Relaxed structures: BaSrPdAg3Ga4

A uniaxial stress strained BaSrPdAg3Ga4 along [001]. Positive strain is tensile. Indices refer to the conventional cell of the ordered crystal (I212121). On the tetragonal axes of the simpler crystal in which Sr and Ba aren't told apart, [001] is of the type <001>. The atoms and the rest of the lattice relaxed, so that the only stress is the imposed one.

BaSrPdAg3Ga4 (I212121), relaxed in HSE06:
{"group": "I2_12_12_1", "cell": {"a": 6.539, "b": 6.595, "c": 21.056}, "sites": [["Ag", "4a", 0.2326, 0, 0.75], ["Ag", "4c", 0, 0.25, 0.4208], ["Ag", "4c", 0, 0.25, 0.9443], ["Ba", "4c", 0, 0.25, 0.1212], ["Ga", "4b", 0.25, 0.0412, 0.5], ["Ga", "4b", 0.25, 0.4587, 0.5], ["Ga", "4c", 0, 0.25, 0.2954], ["Ga", "4c", 0, 0.25, 0.8108], ["Pd", "4a", 0.2336, 0.5, 0.75], ["Sr", "4c", 0, 0.25, 0.631]]}

BaSrPdAg3Ga4 (I212121), +1.5% uniaxial strain along [001], relaxed in r2SCAN:
{"group": "I2_12_12_1", "cell": {"a": 6.362, "b": 6.412, "c": 21.795}, "sites": [["Ag", "4a", 0.2379, 0, 0.25], ["Ag", "4c", 0, 0.25, 0.4418], ["Ag", "4c", 0, 0.25, 0.9247], ["Ba", "4c", 0, 0.25, 0.6227], ["Ga", "4b", 0.25, 0.0312, 0], ["Ga", "4b", 0.25, 0.4695, 0], ["Ga", "4c", 0, 0.25, 0.3114], ["Ga", "4c", 0, 0.25, 0.803], ["Pd", "4a", 0.2402, 0.5, 0.25], ["Sr", "4c", 0, 0.25, 0.1286]]}

BaSrPdAg3Ga4 (I212121), +1.5% uniaxial strain along [001], relaxed in PBEsol:
{"group": "I2_12_12_1", "cell": {"a": 6.249, "b": 6.287, "c": 21.873}, "sites": [["Ag", "4a", 0.2405, 0, 0.75], ["Ag", "4c", 0, 0.25, 0.4269], ["Ag", "4c", 0, 0.25, 0.9376], ["Ba", "4c", 0, 0.25, 0.124], ["Ga", "4b", 0.25, 0.0197, 0.5], ["Ga", "4b", 0.25, 0.4808, 0.5], ["Ga", "4c", 0, 0.25, 0.3061], ["Ga", "4c", 0, 0.25, 0.8124], ["Pd", "4a", 0.2423, 0.5, 0.75], ["Sr", "4c", 0, 0.25, 0.6283]]}

BaSrPdAg3Ga4 (I212121), +1.5% uniaxial strain along [001], relaxed in HSE06:
{"group": "I2_12_12_1", "cell": {"a": 6.507, "b": 6.54, "c": 21.363}, "sites": [["Ag", "4a", 0.2327, 0, 0.25], ["Ag", "4c", 0, 0.25, 0.4439], ["Ag", "4c", 0, 0.25, 0.9212], ["Ba", "4c", 0, 0.25, 0.6214], ["Ga", "4b", 0.25, 0.0398, 0], ["Ga", "4b", 0.25, 0.4603, 0], ["Ga", "4c", 0, 0.25, 0.3112], ["Ga", "4c", 0, 0.25, 0.7969], ["Pd", "4a", 0.2341, 0.5, 0.25], ["Sr", "4c", 0, 0.25, 0.1299]]}

BaSrPdAg3Ga4 (I212121), +3% uniaxial strain along [001], relaxed in r2SCAN:
{"group": "I2_12_12_1", "cell": {"a": 6.3, "b": 6.395, "c": 22.117}, "sites": [["Ag", "4a", 0.2409, 0, 0.75], ["Ag", "4c", 0, 0.25, 0.4256], ["Ag", "4c", 0, 0.25, 0.9406], ["Ba", "4c", 0, 0.25, 0.1231], ["Ga", "4b", 0.25, 0.0277, 0.5], ["Ga", "4b", 0.25, 0.473, 0.5], ["Ga", "4c", 0, 0.25, 0.3046], ["Ga", "4c", 0, 0.25, 0.8106], ["Pd", "4a", 0.2428, 0.5, 0.75], ["Sr", "4c", 0, 0.25, 0.6287]]}

BaSrPdAg3Ga4 (I212121), +3% uniaxial strain along [001], relaxed in PBEsol:
{"group": "I2_12_12_1", "cell": {"a": 6.211, "b": 6.243, "c": 22.197}, "sites": [["Ag", "4a", 0.2422, 0, 0.25], ["Ag", "4c", 0, 0.25, 0.4367], ["Ag", "4c", 0, 0.25, 0.9272], ["Ba", "4c", 0, 0.25, 0.6243], ["Ga", "4b", 0.25, 0.0178, 0], ["Ga", "4b", 0.25, 0.4826, 0], ["Ga", "4c", 0, 0.25, 0.3123], ["Ga", "4c", 0, 0.25, 0.8073], ["Pd", "4a", 0.2438, 0.5, 0.25], ["Sr", "4c", 0, 0.25, 0.1283]]}

BaSrPdAg3Ga4 (I212121), +3% uniaxial strain along [001], relaxed in HSE06:
{"group": "I2_12_12_1", "cell": {"a": 6.459, "b": 6.494, "c": 21.679}, "sites": [["Ag", "4a", 0.2347, 0, 0.75], ["Ag", "4c", 0, 0.25, 0.4223], ["Ag", "4c", 0, 0.25, 0.9428], ["Ba", "4c", 0, 0.25, 0.1218], ["Ga", "4b", 0.25, 0.0367, 0.5], ["Ga", "4b", 0.25, 0.4636, 0.5], ["Ga", "4c", 0, 0.25, 0.2993], ["Ga", "4c", 0, 0.25, 0.811], ["Pd", "4a", 0.2367, 0.5, 0.75], ["Sr", "4c", 0, 0.25, 0.6293]]}

BaSrPdAg3Ga4 (I212121), +4.5% uniaxial strain along [001], relaxed in r2SCAN:
{"group": "I2_12_12_1", "cell": {"a": 6.255, "b": 6.365, "c": 22.439}, "sites": [["Ag", "4a", 0.2431, 0, 0.75], ["Ag", "4c", 0, 0.25, 0.4259], ["Ag", "4c", 0, 0.25, 0.9404], ["Ba", "4c", 0, 0.25, 0.1234], ["Ga", "4b", 0.25, 0.0264, 0.5], ["Ga", "4b", 0.25, 0.4744, 0.5], ["Ga", "4c", 0, 0.25, 0.3058], ["Ga", "4c", 0, 0.25, 0.8102], ["Pd", "4a", 0.2445, 0.5, 0.75], ["Sr", "4c", 0, 0.25, 0.6286]]}

BaSrPdAg3Ga4 (I212121), +4.5% uniaxial strain along [001], relaxed in PBEsol:
{"group": "I2_12_12_1", "cell": {"a": 6.176, "b": 6.196, "c": 22.52}, "sites": [["Ag", "4a", 0.2433, 0, 0.75], ["Ag", "4c", 0, 0.25, 0.4275], ["Ag", "4c", 0, 0.25, 0.9359], ["Ba", "4c", 0, 0.25, 0.1246], ["Ga", "4b", 0.25, 0.0161, 0.5], ["Ga", "4b", 0.25, 0.4843, 0.5], ["Ga", "4c", 0, 0.25, 0.3084], ["Ga", "4c", 0, 0.25, 0.8124], ["Pd", "4a", 0.2447, 0.5, 0.75], ["Sr", "4c", 0, 0.25, 0.6281]]}

BaSrPdAg3Ga4 (I212121), +4.5% uniaxial strain along [001], relaxed in HSE06:
{"group": "I2_12_12_1", "cell": {"a": 6.362, "b": 6.483, "c": 21.994}, "sites": [["Ag", "4a", 0.2394, 0, 0.75], ["Ag", "4c", 0, 0.25, 0.4243], ["Ag", "4c", 0, 0.25, 0.9398], ["Ba", "4c", 0, 0.25, 0.1228], ["Ga", "4b", 0.25, 0.0291, 0.5], ["Ga", "4b", 0.25, 0.4714, 0.5], ["Ga", "4c", 0, 0.25, 0.3024], ["Ga", "4c", 0, 0.25, 0.8099], ["Pd", "4a", 0.2412, 0.5, 0.75], ["Sr", "4c", 0, 0.25, 0.6293]]}

BaSrPdAg3Ga4 (I212121), +4.5% uniaxial strain along [001], other dimensions held, relaxed in r2SCAN:
{"group": "I2_12_12_1", "cell": {"a": 6.422, "b": 6.438, "c": 22.439}, "sites": [["Ag", "4a", 0.2428, 0, 0.25], ["Ag", "4c", 0, 0.25, 0.4434], ["Ag", "4c", 0, 0.25, 0.9254], ["Ba", "4c", 0, 0.25, 0.6231], ["Ga", "4b", 0.25, 0.031, 0], ["Ga", "4b", 0.25, 0.4698, 0], ["Ga", "4c", 0, 0.25, 0.3081], ["Ga", "4c", 0, 0.25, 0.8038], ["Pd", "4a", 0.244, 0.5, 0.25], ["Sr", "4c", 0, 0.25, 0.129]]}

BaSrPdAg3Ga4 (I212121), +4.5% uniaxial strain along [001], other dimensions held, relaxed in PBEsol:
{"group": "I2_12_12_1", "cell": {"a": 6.298, "b": 6.323, "c": 22.52}, "sites": [["Ag", "4a", 0.2433, 0, 0.25], ["Ag", "4c", 0, 0.25, 0.4376], ["Ag", "4c", 0, 0.25, 0.9274], ["Ba", "4c", 0, 0.25, 0.6245], ["Ga", "4b", 0.25, 0.0189, 0], ["Ga", "4b", 0.25, 0.4816, 0], ["Ga", "4c", 0, 0.25, 0.3104], ["Ga", "4c", 0, 0.25, 0.8064], ["Pd", "4a", 0.2445, 0.5, 0.25], ["Sr", "4c", 0, 0.25, 0.129]]}

BaSrPdAg3Ga4 (I212121), +4.5% uniaxial strain along [001], other dimensions held, relaxed in HSE06:
{"group": "I2_12_12_1", "cell": {"a": 6.539, "b": 6.598, "c": 21.994}, "sites": [["Ag", "4a", 0.2374, 0, 0.75], ["Ag", "4c", 0, 0.25, 0.4219], ["Ag", "4c", 0, 0.25, 0.9453], ["Ba", "4c", 0, 0.25, 0.1216], ["Ga", "4b", 0.25, 0.0404, 0.5], ["Ga", "4b", 0.25, 0.4598, 0.5], ["Ga", "4c", 0, 0.25, 0.2985], ["Ga", "4c", 0, 0.25, 0.8081], ["Pd", "4a", 0.238, 0.5, 0.75], ["Sr", "4c", 0, 0.25, 0.63]]}
